Tetragonal Ga5P4Sb from first principles

Ga5P4Sb was derived from In5P4Sb (I-4; itself made from InP by substitution) by replacing In by Ga.

Method
We optimised the atoms and lattice with plane-wave PBEsol in VASP, keeping the symmetry. We then ran the hybrid HSE06@PBE (GPAW) on the result. For comparison we relaxed it with the machine-learned potential MACE-MPA-0.

Computing times, on virtual CPUs of a shared server
Method | k-points | One run
PBEsol (VASP) | 5×5×5 | not given
mBJ (VASP) | 5×5×5 | not given
HSE06@PBE (GPAW) | 3×3×3 | 75 s on 2 CPUs
MACE-MPA-0 | n/a | under 1 s on 1 CPU
One run is the wall time to compute the 10-atom cell from scratch, at fixed geometry with those k-points, plus any analysis of its bands, orbitals and charges, which differs between methods.

The HSE06@PBE k-mesh misses a band edge, which was reached by a step of 0.16 eV along the PBEsol bands. The formation energy's elemental references include orthorhombic P.

Structure
The crystal is tetragonal (I-4). Its primitive cell in JSON:
{"lattice_angstrom": [[-4.395, 4.395, -2.784], [4.395, -4.395, -2.784], [-4.395, -4.395, 2.784]], "species": ["P", "P", "P", "P", "Ga", "Ga", "Ga", "Ga", "Ga", "Sb"], "fractional": [[0.693, 0.8986, 0.5944], [0.3042, 0.0985, 0.4056], [0.9015, 0.307, 0.2057], [0.1014, 0.6958, 0.7943], [0.3331, 0.4387, 0.3207], [0.9876, 0.6669, 0.1056], [0.5613, 0.882, 0.8944], [0.118, 0.0124, 0.6793], [0.75, 0.25, 0.5], [0.5, 0.5, 0.0]]}

Properties
Method | Band gap (eV) | Formation energy (eV/atom) | Volume per atom (Å³) | Bulk modulus (GPa)
PBEsol | 1.26 | −0.323 | 21.51 | n/a
HSE06@PBE | 1.99 | n/a | n/a | n/a
MACE-MPA-0 | n/a | −0.364 | 22.40 | 74

In PBEsol the gap is indirect.

Stability
At 0 K, MACE-MPA-0 finds no imaginary vibration in a supercell of 80 atoms.